Relaxed structures: In4P3Sb

In In4P3Sb, one Sb atom in 4 was replaced by As or Te. All runs used one cell of 32 atoms, in which the atoms and the lattice relaxed.

In4P3Sb (Amm2), relaxed in r2SCAN (VASP):
{"group": "Amm2", "cell": {"a": 4.29, "b": 17.144, "c": 12.124}, "sites": [["In", "2b", 0.5, 0, 0.1508], ["In", "2b", 0.5, 0, 0.6124], ["In", "4d", 0, 0.1203, 0.8581], ["In", "4d", 0, 0.1295, 0.3792], ["In", "4e", 0.5, 0.2427, 0.6308], ["P", "2a", 0, 0, 0.2685], ["P", "2a", 0, 0, 0.7317], ["P", "4d", 0, 0.2486, 0.7499], ["P", "4e", 0.5, 0.126, 0.4986], ["Sb", "4e", 0.5, 0.1234, 0.0017]]}

In4P3Sb (Amm2), relaxed in PBEsol (VASP):
{"group": "Amm2", "cell": {"a": 4.268, "b": 17.069, "c": 12.078}, "sites": [["In", "2b", 0.5, 0, 0.1513], ["In", "2b", 0.5, 0, 0.6121], ["In", "4d", 0, 0.1202, 0.8576], ["In", "4d", 0, 0.1296, 0.3793], ["In", "4e", 0.5, 0.2425, 0.6309], ["P", "2a", 0, 0, 0.2689], ["P", "2a", 0, 0, 0.7314], ["P", "4d", 0, 0.2488, 0.75], ["P", "4e", 0.5, 0.1261, 0.4986], ["Sb", "4e", 0.5, 0.1233, 0.0019]]}

As substituting for Sb in In4P3Sb (Amm2), 1 in 4, relaxed in r2SCAN (VASP):
32
Lattice="-8.5425 0 0 4.2712 -8.5344 6.034 -4.2712 8.5346 6.0342" pbc="T T T"
In -8.626 2.055 1.624
In -4.188 2.055 1.624
In -4.278 -2.08 1.728
In 0.007 -2.08 1.728
P -4.292 -4.268 3.054
P 0.02 -4.268 3.054
P -4.253 0.017 3.199
P -0.018 0.017 3.199
In -6.407 4.128 4.41
In -2.136 4.143 4.449
In -6.407 -4.229 4.548
In -2.136 -4.144 4.46
In -6.407 0.007 4.633
In -2.136 0.002 4.668
Sb -2.136 -6.431 6.014
As 2.136 -6.418 6.023
P -6.407 2.15 6.042
P -2.136 2.152 6.048
Sb -10.678 6.428 6.011
Sb -6.407 6.409 6.019
P -6.407 -2.145 6.054
P -2.136 -2.144 6.051
In -4.266 -2.185 7.507
In -0.006 -2.185 7.507
In -8.543 2.21 7.496
In -4.27 2.21 7.496
P -4.244 0.021 8.867
P -0.027 0.021 8.867
P -4.289 -4.304 9.016
P 0.018 -4.304 9.016
In -6.407 0.007 10.243
In -2.136 0.088 10.365

As substituting for Sb in In4P3Sb (Amm2), 1 in 4, relaxed in PBEsol (VASP):
32
Lattice="-8.4979 0 0 4.249 -8.4989 6.0122 -4.249 8.4992 6.0127" pbc="T T T"
In -8.581 2.046 1.623
In -4.166 2.046 1.623
In -4.256 -2.07 1.731
In 0.007 -2.07 1.731
P -4.27 -4.252 3.042
P 0.021 -4.252 3.042
P -4.231 0.018 3.191
P -0.018 0.018 3.191
In -2.124 -4.126 4.443
In -6.373 4.108 4.393
In -2.124 4.124 4.432
In -6.373 -4.209 4.532
In -6.373 0.007 4.619
In -2.124 0.001 4.656
Sb -2.124 -6.406 5.991
As 2.124 -6.393 6
P -6.373 -2.135 6.032
P -2.124 -2.137 6.03
P -6.373 2.142 6.021
P -2.124 2.145 6.027
Sb -10.622 6.404 5.986
Sb -6.373 6.382 5.994
In -4.244 -2.178 7.479
In -0.005 -2.178 7.479
In -8.499 2.202 7.468
In -4.248 2.202 7.468
P -4.22 0.02 8.831
P -0.029 0.02 8.831
P -4.266 -4.285 8.983
P 0.017 -4.285 8.983
In -6.373 0.009 10.199
In -2.124 0.089 10.322

Te substituting for Sb in In4P3Sb (Amm2), 1 in 4, relaxed in r2SCAN (VASP):
32
Lattice="-8.6291 0 0 4.3145 -8.5857 6.0967 -4.3145 8.5798 6.0884" pbc="T T T"
In -4.32 -2.079 1.729
In 0.006 -2.079 1.729
In -8.55 2.072 1.791
In -4.393 2.072 1.791
P -4.299 -4.285 3.05
P -0.015 -4.285 3.05
P -8.638 4.284 3.055
P -4.305 4.284 3.055
P -4.304 -0.016 3.268
P -0.011 -0.016 3.268
In -6.472 -4.073 4.413
In -2.157 -4.132 4.5
In -2.157 4.145 4.506
In -6.472 4.154 4.491
In -6.472 -0.005 4.71
In -2.157 0.002 4.726
Sb -2.157 -6.459 6.049
Te 2.157 -6.445 6.083
P -6.472 -2.165 6.119
P -2.157 -2.152 6.12
P -6.472 2.153 6.101
P -2.157 2.153 6.116
Sb -10.786 6.447 6.077
Sb -6.472 6.456 6.085
In -8.625 2.212 7.549
In -4.319 2.212 7.549
In -4.312 -2.218 7.562
In -0.003 -2.218 7.562
P -8.618 0.008 8.924
P -4.326 0.008 8.924
In -2.157 -0.083 10.292
In -6.472 -0.033 10.35

Te substituting for Sb in In4P3Sb (Amm2), 1 in 4, relaxed in PBEsol (VASP):
32
Lattice="-8.5657 0 0 4.2828 -8.5577 6.0618 -4.2828 8.5564 6.06" pbc="T T T"
In -4.293 -2.069 1.726
In 0.01 -2.069 1.726
In -8.485 2.063 1.785
In -4.363 2.063 1.785
P -4.269 -4.272 3.03
P -0.014 -4.272 3.03
P -8.574 4.273 3.035
P -4.274 4.273 3.035
P -4.275 -0.016 3.257
P -0.008 -0.016 3.257
In -6.424 -4.07 4.402
In -2.141 -4.121 4.477
In -2.141 4.137 4.482
In -6.424 4.15 4.471
In -6.424 -0.001 4.698
In -2.141 0.005 4.709
Sb -2.141 -6.445 6.006
Sb -10.707 6.432 6.042
Te 2.141 -6.432 6.05
P -6.424 -2.157 6.088
P -2.141 -2.146 6.085
P -6.424 2.155 6.069
P -2.141 2.152 6.082
Sb -6.424 6.441 6.058
In -4.278 -2.211 7.524
In -0.005 -2.211 7.524
In -8.563 2.215 7.511
In -4.286 2.215 7.511
P -8.555 0.012 8.862
P -4.294 0.012 8.862
In -2.141 -0.075 10.24
In -6.424 -0.031 10.286
